Relaxed structures: Rb2NaIrCl6

In Rb2NaIrCl6, every Na atom was replaced by Li, K, Ag or Cs. Each began in the structure of Rb2NaIrCl6, and the atoms and the lattice relaxed within its symmetry.

Rb2NaIrCl6 (I4/m), relaxed in LDA (Quantum ESPRESSO):
{"group": "I4/m", "cell": {"a": 6.897, "c": 10.038}, "sites": [["Cl", "4e", 0, 0, 0.2685], ["Cl", "8h", 0.1936, 0.7255, 0.5], ["Ir", "2b", 0, 0, 0.5], ["Na", "2a", 0, 0, 0], ["Rb", "4d", 0, 0.5, 0.25]]}

Rb2NaIrCl6 (I4/m), relaxed in rMS-RPBEl (VASP):
{"group": "I4/m", "cell": {"a": 7.416, "c": 10.584}, "sites": [["Cl", "4e", 0, 0, 0.2756], ["Cl", "8h", 0.2027, 0.7521, 0.5], ["Ir", "2b", 0, 0, 0.5], ["Na", "2a", 0, 0, 0], ["Rb", "4d", 0, 0.5, 0.25]]}

Rb2NaIrCl6 (I4/m), relaxed in r2SCAN (our DFT code):
{"group": "I4/m", "cell": {"a": 7.15, "c": 10.212}, "sites": [["Cl", "4e", 0, 0, 0.2687], ["Cl", "8h", 0.2086, 0.7443, 0.5], ["Ir", "2b", 0, 0, 0.5], ["Na", "2a", 0, 0, 0], ["Rb", "4d", 0, 0.5, 0.25]]}

Rb2NaIrCl6 (I4/m), relaxed in HSE06 (our DFT code):
{"group": "I4/m", "cell": {"a": 7.187, "c": 10.348}, "sites": [["Cl", "4e", 0, 0, 0.2723], ["Cl", "8h", 0.1977, 0.7389, 0.5], ["Ir", "2b", 0, 0, 0.5], ["Na", "2a", 0, 0, 0], ["Rb", "4d", 0, 0.5, 0.25]]}

Rb2NaIrCl6 (I4/m), relaxed in SCAN0 (VASP):
{"group": "I4/m", "cell": {"a": 7.107, "c": 10.118}, "sites": [["Cl", "4e", 0, 0, 0.2682], ["Cl", "8h", 0.2133, 0.7484, 0.5], ["Ir", "2b", 0, 0, 0.5], ["Na", "2a", 0, 0, 0], ["Rb", "4d", 0, 0.5, 0.25]]}

Rb2LiIrCl6 (I4/m), relaxed in LDA (SIESTA):
{"group": "I4/m", "cell": {"a": 6.708, "c": 9.737}, "sites": [["Cl", "4e", 0, 0, 0.2603], ["Cl", "8h", 0.2168, 0.7289, 0.5], ["Ir", "2b", 0, 0, 0.5], ["Li", "2a", 0, 0, 0], ["Rb", "4d", 0, 0.5, 0.25]]}

Rb2KIrCl6 (I4/m), relaxed in rMS-RPBEl (VASP):
{"group": "I4/m", "cell": {"a": 7.664, "c": 11.081}, "sites": [["Cl", "4e", 0, 0, 0.2856], ["Cl", "8h", 0.1628, 0.7367, 0.5], ["Ir", "2b", 0, 0, 0.5], ["K", "2a", 0, 0, 0], ["Rb", "4d", 0, 0.5, 0.25]]}

Rb2KIrCl6 (I4/m), relaxed in r2SCAN (our DFT code):
{"group": "I4/m", "cell": {"a": 7.369, "c": 10.71}, "sites": [["Cl", "4e", 0, 0, 0.2794], ["Cl", "8h", 0.167, 0.7272, 0.5], ["Ir", "2b", 0, 0, 0.5], ["K", "2a", 0, 0, 0], ["Rb", "4d", 0, 0.5, 0.25]]}

Rb2KIrCl6 (I4/m), relaxed in HSE06 (our DFT code):
{"group": "I4/m", "cell": {"a": 7.417, "c": 10.802}, "sites": [["Cl", "4e", 0, 0, 0.2819], ["Cl", "8h", 0.16, 0.7262, 0.5], ["Ir", "2b", 0, 0, 0.5], ["K", "2a", 0, 0, 0], ["Rb", "4d", 0, 0.5, 0.25]]}

Rb2KIrCl6 (I4/m), relaxed in LDA (SIESTA):
{"group": "I4/m", "cell": {"a": 7.04, "c": 10.471}, "sites": [["Cl", "4e", 0, 0, 0.2772], ["Cl", "8h", 0.1533, 0.7086, 0.5], ["Ir", "2b", 0, 0, 0.5], ["K", "2a", 0, 0, 0], ["Rb", "4d", 0, 0.5, 0.25]]}

Rb2AgIrCl6 (I4/m), relaxed in rMS-RPBEl (VASP):
{"group": "I4/m", "cell": {"a": 7.037, "c": 11.496}, "sites": [["Ag", "2a", 0, 0, 0], ["Cl", "4e", 0, 0, 0.293], ["Cl", "8h", 0.1827, 0.7142, 0.5], ["Ir", "2b", 0, 0, 0.5], ["Rb", "4d", 0, 0.5, 0.25]]}

Rb2AgIrCl6 (I4/m), relaxed in r2SCAN (our DFT code):
{"group": "I4/m", "cell": {"a": 7.048, "c": 10.293}, "sites": [["Ag", "2a", 0, 0, 0], ["Cl", "4e", 0, 0, 0.2692], ["Cl", "8h", 0.2011, 0.7304, 0.5], ["Ir", "2b", 0, 0, 0.5], ["Rb", "4d", 0, 0.5, 0.25]]}

Rb2AgIrCl6 (I4/m), relaxed in HSE06 (our DFT code):
{"group": "I4/m", "cell": {"a": 7.023, "c": 10.67}, "sites": [["Ag", "2a", 0, 0, 0], ["Cl", "4e", 0, 0, 0.2783], ["Cl", "8h", 0.1857, 0.7196, 0.5], ["Ir", "2b", 0, 0, 0.5], ["Rb", "4d", 0, 0.5, 0.25]]}

Rb2AgIrCl6 (I4/m), relaxed in LDA (SIESTA):
{"group": "I4/m", "cell": {"a": 6.718, "c": 10.249}, "sites": [["Ag", "2a", 0, 0, 0], ["Cl", "4e", 0, 0, 0.2701], ["Cl", "8h", 0.1805, 0.7032, 0.5], ["Ir", "2b", 0, 0, 0.5], ["Rb", "4d", 0, 0.5, 0.25]]}

Rb2CsIrCl6 (I4/m), unstable to distortion according to a learned potential, relaxed in LDA (Quantum ESPRESSO):
{"group": "I4/m", "cell": {"a": 7.32, "c": 10.946}, "sites": [["Cl", "4e", 0, 0, 0.2878], ["Cl", "8h", 0.1114, 0.7042, 0.5], ["Cs", "2a", 0, 0, 0], ["Ir", "2b", 0, 0, 0.5], ["Rb", "4d", 0, 0.5, 0.25]]}

Rb2CsIrCl6 (I4/m), unstable to distortion according to a learned potential, relaxed in rMS-RPBEl (VASP):
{"group": "I4/m", "cell": {"a": 7.903, "c": 11.559}, "sites": [["Cl", "4e", 0, 0, 0.2944], ["Cl", "8h", 0.1194, 0.7245, 0.5], ["Cs", "2a", 0, 0, 0], ["Ir", "2b", 0, 0, 0.5], ["Rb", "4d", 0, 0.5, 0.25]]}

Rb2CsIrCl6 (I4/m), unstable to distortion according to a learned potential, relaxed in r2SCAN (our DFT code):
{"group": "I4/m", "cell": {"a": 7.595, "c": 11.289}, "sites": [["Cl", "4e", 0, 0, 0.2905], ["Cl", "8h", 0.1148, 0.7116, 0.5], ["Cs", "2a", 0, 0, 0], ["Ir", "2b", 0, 0, 0.5], ["Rb", "4d", 0, 0.5, 0.25]]}

Rb2CsIrCl6 (I4/m), unstable to distortion according to a learned potential, relaxed in HSE06 (our DFT code):
{"group": "I4/m", "cell": {"a": 7.647, "c": 11.299}, "sites": [["Cl", "4e", 0, 0, 0.2914], ["Cl", "8h", 0.115, 0.7148, 0.5], ["Cs", "2a", 0, 0, 0], ["Ir", "2b", 0, 0, 0.5], ["Rb", "4d", 0, 0.5, 0.25]]}

Rb2CsIrCl6 (I4/m), unstable to distortion according to a learned potential, relaxed in SCAN0 (VASP):
{"group": "I4/m", "cell": {"a": 7.543, "c": 11.245}, "sites": [["Cl", "4e", 0, 0, 0.2908], ["Cl", "8h", 0.1095, 0.7095, 0.5], ["Cs", "2a", 0, 0, 0], ["Ir", "2b", 0, 0, 0.5], ["Rb", "4d", 0, 0.5, 0.25]]}
